Relaxed structures: SiGe

Films of SiGe with (11-20) faces were cut to different thicknesses. Hydrogen caps every broken bond. The in-plane lattice was held at the bulk's, and all atoms relaxed.

The (11-20) surface of SiGe (P63mc), 5.9 Å film, hydrogen-capped, relaxed in r2SCAN (VASP):
20
Lattice="6.4533 0 0 0 6.7615 0 0 0 19.4951" pbc="T T F"
H 0.491 1.842 6.569
H 3.566 1.824 6.602
H 0.339 4.937 6.602
H 3.717 4.92 6.569
Si 4.048 1.119 7.823
Ge 6.442 1.115 7.827
Si 0.822 5.642 7.823
Ge 3.215 5.647 7.827
Si 0.818 2.259 9.748
Ge 3.223 2.259 9.748
Si 4.045 4.502 9.748
Ge 6.449 4.502 9.748
Si 4.048 1.119 11.672
Ge 6.442 1.115 11.668
Si 0.822 5.642 11.672
Ge 3.215 5.647 11.668
H 0.491 1.842 12.926
H 3.566 1.824 12.893
H 0.339 4.937 12.893
H 3.717 4.92 12.926

The (11-20) surface of SiGe (P63mc), 7.9 Å film, hydrogen-capped, relaxed in r2SCAN (VASP):
24
Lattice="6.4533 0 0 0 6.7615 0 0 0 21.4714" pbc="T T F"
H 0.491 1.844 6.586
H 3.566 1.824 6.614
H 0.339 4.937 6.614
H 3.718 4.917 6.586
Si 4.048 1.118 7.835
Ge 6.441 1.113 7.842
Si 0.821 5.643 7.835
Ge 3.214 5.648 7.842
Si 0.814 2.255 9.766
Ge 3.223 2.257 9.763
Si 4.041 4.507 9.766
Ge 6.45 4.504 9.763
Si 4.041 1.126 11.705
Ge 6.45 1.124 11.708
Si 0.814 5.635 11.705
Ge 3.223 5.638 11.708
Si 0.821 2.262 13.636
Ge 3.214 2.268 13.63
Si 4.048 4.499 13.636
Ge 6.441 4.494 13.63
H 3.718 1.537 14.885
H 0.339 1.557 14.857
H 0.491 5.225 14.885
H 3.566 5.205 14.857

The (11-20) surface of SiGe (P63mc), 9.9 Å film, hydrogen-capped, relaxed in r2SCAN (VASP):
28
Lattice="6.4533 0 0 0 6.7615 0 0 0 23.4477" pbc="T T F"
H 0.491 1.842 6.595
H 3.564 1.825 6.627
H 0.338 4.937 6.627
H 3.717 4.919 6.595
Si 4.048 1.118 7.848
Si 0.821 5.643 7.848
Ge 6.44 1.113 7.853
Ge 3.214 5.649 7.853
Si 0.815 2.255 9.777
Ge 3.224 2.258 9.777
Si 4.041 4.506 9.777
Ge 6.45 4.504 9.777
Si 4.038 1.13 11.724
Ge 6.452 1.126 11.724
Si 0.812 5.632 11.724
Ge 3.226 5.635 11.724
Si 0.815 2.255 13.671
Ge 3.224 2.258 13.671
Si 4.041 4.506 13.671
Ge 6.45 4.504 13.671
Si 4.048 1.118 15.6
Ge 6.44 1.113 15.595
Si 0.821 5.643 15.6
Ge 3.214 5.649 15.595
H 3.564 1.825 16.82
H 0.338 4.937 16.82
H 0.491 1.842 16.852
H 3.717 4.919 16.852

The (11-20) surface of SiGe (P63mc), 11.9 Å film, hydrogen-capped, relaxed in r2SCAN (VASP):
32
Lattice="6.4533 0 0 0 6.7615 0 0 0 25.424" pbc="T T F"
H 0.49 1.843 6.609
H 3.565 1.824 6.64
H 0.338 4.938 6.64
H 3.717 4.919 6.609
Si 4.048 1.118 7.861
Ge 6.44 1.113 7.866
Si 0.821 5.643 7.861
Ge 3.214 5.648 7.866
Si 0.814 2.256 9.791
Ge 3.223 2.258 9.789
Si 4.041 4.506 9.791
Ge 6.45 4.503 9.789
Si 4.038 1.129 11.736
Ge 6.452 1.125 11.737
Si 0.811 5.632 11.736
Ge 3.225 5.636 11.737
Si 0.811 2.252 13.688
Ge 3.225 2.256 13.687
Si 4.038 4.51 13.688
Ge 6.452 4.506 13.687
Si 4.041 1.125 15.633
Ge 6.45 1.123 15.635
Si 0.814 5.636 15.633
Ge 3.223 5.639 15.635
Si 0.821 2.262 17.563
Ge 3.214 2.267 17.558
Si 4.048 4.499 17.563
Ge 6.44 4.494 17.558
H 3.717 1.538 18.815
H 0.338 1.557 18.784
H 0.49 5.223 18.815
H 3.565 5.204 18.784
